Relaxed structures: Ti3O5

In Ti3O5, one O atom in 20 (site 1 of 3) was replaced by Be, B or Si. All runs used one cell of 32 atoms, in which the atoms and the lattice relaxed.

B substituting for O (site 1 of 3) in Ti3O5 (C2/c), 1 in 20, relaxed in r2SCAN:
32
Lattice="5.0372 -2.5472 -0.0074 2.3472 2.5529 6.6713 -2.6952 -5.0992 6.6758" pbc="T T T"
O 1.523 -0.909 0.96
B 4.368 -1.588 1.669
O -0.387 -1.768 2.975
Ti 3.652 -2.504 3.297
O 2.686 -0.794 3.717
O 0.141 -4.265 4.399
O 5.16 -1.73 4.447
Ti -0.637 -2.516 4.785
Ti 4.419 0.073 4.767
O 3.015 -3.566 5.053
Ti 1.64 -5.032 5.238
Ti 1.617 0.041 5.224
O 0.857 -1.716 5.62
O 3.334 -5.898 6.283
O 3.312 -0.792 6.282
Ti -2.659 -5.068 6.719
Ti 2.368 -2.558 6.674
O 1.35 -4.225 7.045
O 1.395 0.777 7.043
O 3.862 -3.297 7.671
Ti 3.023 -5.151 8.13
Ti 3.072 -0.053 8.115
O 1.673 -1.563 8.336
Ti 0.282 -5.162 8.535
Ti 5.336 -2.599 8.561
O -0.476 -3.3 9.008
O 4.477 -0.894 9.021
O 1.987 -4.222 9.635
Ti 0.968 -2.565 9.992
O 5.083 -3.344 10.39
O 0.328 -3.578 11.629
O 3.22 -4.281 12.225

B substituting for O (site 1 of 3) in Ti3O5 (C2/c), 1 in 20, relaxed in PBEsol:
32
Lattice="5.0212 -2.5344 -0.0086 2.3377 2.5394 6.6458 -2.6868 -5.0704 6.6505" pbc="T T T"
O 1.524 -0.903 0.951
B 4.348 -1.583 1.658
O -0.381 -1.752 2.956
Ti 3.631 -2.497 3.294
O 2.675 -0.791 3.704
O 0.143 -4.243 4.386
O 5.142 -1.732 4.426
Ti 4.397 0.06 4.734
Ti -0.636 -2.499 4.761
O 2.998 -3.544 5.029
Ti 1.634 -5.015 5.229
Ti 1.617 0.042 5.212
O 0.852 -1.708 5.6
O 3.325 -5.866 6.255
O 3.301 -0.79 6.257
Ti -2.643 -5.043 6.679
Ti 2.361 -2.545 6.652
O 1.337 -4.191 7.022
O 1.39 0.778 7.023
O 3.853 -3.281 7.637
Ti 3.01 -5.116 8.091
Ti 3.058 -0.045 8.083
O 1.669 -1.56 8.306
Ti 0.279 -5.122 8.508
Ti 5.325 -2.581 8.531
O -0.483 -3.278 8.979
O 4.459 -0.893 8.989
O 1.982 -4.192 9.59
Ti 0.967 -2.551 9.956
O 5.066 -3.325 10.351
O 0.33 -3.552 11.586
O 3.206 -4.268 12.173

Si substituting for O (site 1 of 3) in Ti3O5 (C2/c), 1 in 20, relaxed in r2SCAN:
32
Lattice="5.001 -2.556 -0.0858 2.2572 2.6212 6.7706 -2.8076 -5.1739 6.8282" pbc="T T T"
O 1.644 -1.003 0.834
Si 4.454 -1.9 1.78
O -0.411 -1.844 3.053
Ti 3.179 -2.439 3.627
O 2.49 -0.677 3.73
O 0.059 -4.326 4.497
O 4.925 -1.721 4.516
Ti -0.697 -2.536 4.796
Ti 4.346 0.127 4.792
O 2.899 -3.639 5.16
Ti 1.548 -5.125 5.318
Ti 1.473 0.098 5.36
O 0.774 -1.714 5.672
O 3.225 -5.912 6.329
O 3.175 -0.764 6.325
Ti 2.223 -2.558 6.809
O 1.293 0.819 7.145
O 1.197 -4.277 7.154
O 3.723 -3.24 7.793
Ti 2.898 -0.038 8.136
Ti 2.884 -5.098 8.166
O 1.541 -1.556 8.46
Ti 0.079 -5.118 8.65
Ti 5.233 -2.561 8.699
O -0.54 -3.228 9.107
O 4.299 -0.828 9.174
O 1.822 -4.293 9.771
Ti 0.864 -2.568 10.129
O 4.897 -3.322 10.515
O 0.129 -3.645 11.779
O 3.065 -4.324 12.379
Ti -0.254 -2.527 13.395

Si substituting for O (site 1 of 3) in Ti3O5 (C2/c), 1 in 20, relaxed in PBEsol:
32
Lattice="4.9652 -2.5261 -0.0923 2.241 2.6082 6.7488 -2.8058 -5.1311 6.8056" pbc="T T T"
O 1.698 -1.043 0.82
Si 4.426 -1.901 1.793
O -0.413 -1.796 3.026
Ti 3.101 -2.414 3.635
O 2.442 -0.653 3.696
O 0.07 -4.277 4.478
O 4.872 -1.721 4.455
Ti 4.316 0.12 4.75
Ti -0.698 -2.509 4.771
O 2.861 -3.602 5.153
Ti 1.528 -5.125 5.329
Ti 1.472 0.13 5.349
O 0.754 -1.681 5.659
O 3.221 -5.857 6.289
O 3.144 -0.749 6.291
Ti -2.476 -5.134 6.629
Ti 2.181 -2.533 6.784
O 1.148 -4.224 7.132
O 1.262 0.85 7.134
O 3.674 -3.206 7.773
Ti 2.843 -5.058 8.098
Ti 2.864 -0.013 8.091
O 1.522 -1.532 8.438
Ti 0.018 -5.014 8.633
Ti 5.183 -2.524 8.667
O -0.552 -3.157 9.087
O 4.262 -0.798 9.136
O 1.792 -4.251 9.726
Ti 0.877 -2.533 10.104
O 4.853 -3.271 10.474
O 0.125 -3.597 11.73
O 3.034 -4.319 12.337
